Relaxed structures: SnHg3S4

In SnHg3S4, a fraction x of the Hg atoms was replaced by Zn. Every composition used one cell of 8 atoms with 3 of these sites, and the atoms and the lattice relaxed.

SnHg3S4 (P-43m), relaxed in r2SCAN (our DFT code):
{"group": "P-43m", "cell": {"a": 6.06}, "sites": [["Hg", "3c", 0, 0.5, 0.5], ["S", "4e", 0.2614, 0.2614, 0.2614], ["Sn", "1a", 0, 0, 0]]}

SnHg3S4 (P-43m), relaxed in rev-vdW-DF2 (VASP):
{"group": "P-43m", "cell": {"a": 6.08}, "sites": [["Hg", "3c", 0, 0.5, 0.5], ["S", "4e", 0.2601, 0.2601, 0.2601], ["Sn", "1a", 0, 0, 0]]}

SnHg3S4 (P-43m), relaxed in N12 (VASP):
{"group": "P-43m", "cell": {"a": 6.034}, "sites": [["Hg", "3c", 0, 0.5, 0.5], ["S", "4e", 0.2609, 0.2609, 0.2609], ["Sn", "1a", 0, 0, 0]]}

SnHg3S4 (P-43m), relaxed in HISS+SOC (our DFT code):
{"group": "P-43m", "cell": {"a": 6.003}, "sites": [["Hg", "3c", 0, 0.5, 0.5], ["S", "4e", 0.2641, 0.2641, 0.2641], ["Sn", "1a", 0, 0, 0]]}

SnHg3S4 (P-43m), relaxed in LDA (CP2K):
{"group": "P-43m", "cell": {"a": 5.957}, "sites": [["Hg", "3c", 0, 0.5, 0.5], ["S", "4e", 0.2613, 0.2613, 0.2613], ["Sn", "1a", 0, 0, 0]]}

SnZnHg2S4 (P-42m), unstable to distortion according to a learned potential, relaxed in PBEsol (our DFT code):
{"group": "P-42m", "cell": {"a": 5.975, "c": 5.657}, "sites": [["Hg", "2f", 0, 0.5, 0.5], ["S", "4n", 0.2772, 0.2772, 0.7535], ["Sn", "1a", 0, 0, 0], ["Zn", "1d", 0.5, 0.5, 0]]}

SnZnHg2S4 (P-42m), unstable to distortion according to a learned potential, relaxed in rev-vdW-DF2 (VASP):
{"group": "P-42m", "cell": {"a": 6.051, "c": 5.713}, "sites": [["Hg", "2f", 0, 0.5, 0.5], ["S", "4n", 0.2766, 0.2766, 0.7559], ["Sn", "1a", 0, 0, 0], ["Zn", "1d", 0.5, 0.5, 0]]}

SnZnHg2S4 (P-42m), unstable to distortion according to a learned potential, relaxed in N12 (VASP):
{"group": "P-42m", "cell": {"a": 5.976, "c": 5.715}, "sites": [["Hg", "2f", 0, 0.5, 0.5], ["S", "4n", 0.277, 0.277, 0.7549], ["Sn", "1a", 0, 0, 0], ["Zn", "1d", 0.5, 0.5, 0]]}

SnZnHg2S4 (P-42m), unstable to distortion according to a learned potential, relaxed in HSE06 (our DFT code):
{"group": "P-42m", "cell": {"a": 6.021, "c": 5.749}, "sites": [["Hg", "2f", 0, 0.5, 0.5], ["S", "4n", 0.2763, 0.2763, 0.7517], ["Sn", "1a", 0, 0, 0], ["Zn", "1d", 0.5, 0.5, 0]]}

SnZnHg2S4 (P-42m), unstable to distortion according to a learned potential, relaxed in HISS+SOC (our DFT code):
{"group": "P-42m", "cell": {"a": 5.981, "c": 5.679}, "sites": [["Hg", "2f", 0, 0.5, 0.5], ["S", "4n", 0.277, 0.277, 0.7497], ["Sn", "1a", 0, 0, 0], ["Zn", "1d", 0.5, 0.5, 0]]}

SnZnHg2S4 (P-42m), unstable to distortion according to a learned potential, relaxed in LDA (CP2K):
{"group": "P-42m", "cell": {"a": 5.941, "c": 5.575}, "sites": [["Hg", "2f", 0, 0.5, 0.5], ["S", "4n", 0.2774, 0.2774, 0.7544], ["Sn", "1a", 0, 0, 0], ["Zn", "1d", 0.5, 0.5, 0]]}

SnZn2HgS4 (P-42m), unstable to distortion according to a learned potential, relaxed in PBEsol (our DFT code):
{"group": "P-42m", "cell": {"a": 5.606, "c": 6.012}, "sites": [["Hg", "1d", 0.5, 0.5, 0], ["S", "4n", 0.2621, 0.2621, 0.2912], ["Sn", "1a", 0, 0, 0], ["Zn", "2f", 0, 0.5, 0.5]]}

SnZn2HgS4 (P-42m), unstable to distortion according to a learned potential, relaxed in rev-vdW-DF2 (VASP):
{"group": "P-42m", "cell": {"a": 5.655, "c": 6.104}, "sites": [["Hg", "1d", 0.5, 0.5, 0], ["S", "4n", 0.2606, 0.2606, 0.2913], ["Sn", "1a", 0, 0, 0], ["Zn", "2f", 0, 0.5, 0.5]]}

SnZn2HgS4 (P-42m), unstable to distortion according to a learned potential, relaxed in N12 (VASP):
{"group": "P-42m", "cell": {"a": 5.63, "c": 5.997}, "sites": [["Hg", "1d", 0.5, 0.5, 0], ["S", "4n", 0.2612, 0.2612, 0.2915], ["Sn", "1a", 0, 0, 0], ["Zn", "2f", 0, 0.5, 0.5]]}

SnZn2HgS4 (P-42m), unstable to distortion according to a learned potential, relaxed in r2SCAN+SOC (our DFT code):
{"group": "P-42m", "cell": {"a": 5.64, "c": 6.06}, "sites": [["Hg", "1d", 0.5, 0.5, 0], ["S", "4n", 0.2623, 0.2623, 0.2912], ["Sn", "1a", 0, 0, 0], ["Zn", "2f", 0, 0.5, 0.5]]}

SnZn2HgS4 (P-42m), unstable to distortion according to a learned potential, relaxed in HSE06 (our DFT code):
{"group": "P-42m", "cell": {"a": 5.696, "c": 6.035}, "sites": [["Hg", "1d", 0.5, 0.5, 0], ["S", "4n", 0.2624, 0.2624, 0.2891], ["Sn", "1a", 0, 0, 0], ["Zn", "2f", 0, 0.5, 0.5]]}

SnZn2HgS4 (P-42m), unstable to distortion according to a learned potential, relaxed in HISS+SOC (our DFT code):
{"group": "P-42m", "cell": {"a": 5.655, "c": 5.993}, "sites": [["Hg", "1d", 0.5, 0.5, 0], ["S", "4n", 0.2636, 0.2636, 0.2889], ["Sn", "1a", 0, 0, 0], ["Zn", "2f", 0, 0.5, 0.5]]}

SnZn2HgS4 (P-42m), unstable to distortion according to a learned potential, relaxed in LDA (CP2K):
{"group": "P-42m", "cell": {"a": 5.546, "c": 5.981}, "sites": [["Hg", "1d", 0.5, 0.5, 0], ["S", "4n", 0.2618, 0.2618, 0.2917], ["Sn", "1a", 0, 0, 0], ["Zn", "2f", 0, 0.5, 0.5]]}

SnZn3S4 (P-43m), unstable to distortion according to a learned potential, relaxed in PBEsol (our DFT code):
{"group": "P-43m", "cell": {"a": 5.626}, "sites": [["S", "4e", 0.2771, 0.2771, 0.2771], ["Sn", "1a", 0, 0, 0], ["Zn", "3c", 0, 0.5, 0.5]]}

SnZn3S4 (P-43m), unstable to distortion according to a learned potential, relaxed in rev-vdW-DF2 (VASP):
{"group": "P-43m", "cell": {"a": 5.685}, "sites": [["S", "4e", 0.2764, 0.2764, 0.2764], ["Sn", "1a", 0, 0, 0], ["Zn", "3c", 0, 0.5, 0.5]]}

SnZn3S4 (P-43m), unstable to distortion according to a learned potential, relaxed in N12 (VASP):
{"group": "P-43m", "cell": {"a": 5.625}, "sites": [["S", "4e", 0.2766, 0.2766, 0.2766], ["Sn", "1a", 0, 0, 0], ["Zn", "3c", 0, 0.5, 0.5]]}

SnZn3S4 (P-43m), unstable to distortion according to a learned potential, relaxed in HSE06 (our DFT code):
{"group": "P-43m", "cell": {"a": 5.698}, "sites": [["S", "4e", 0.2759, 0.2759, 0.2759], ["Sn", "1a", 0, 0, 0], ["Zn", "3c", 0, 0.5, 0.5]]}

SnZn3S4 (P-43m), unstable to distortion according to a learned potential, relaxed in HISS+SOC (our DFT code):
{"group": "P-43m", "cell": {"a": 5.663}, "sites": [["S", "4e", 0.2762, 0.2762, 0.2762], ["Sn", "1a", 0, 0, 0], ["Zn", "3c", 0, 0.5, 0.5]]}

SnZn3S4 (P-43m), unstable to distortion according to a learned potential, relaxed in LDA (CP2K):
{"group": "P-43m", "cell": {"a": 5.574}, "sites": [["S", "4e", 0.2773, 0.2773, 0.2773], ["Sn", "1a", 0, 0, 0], ["Zn", "3c", 0, 0.5, 0.5]]}
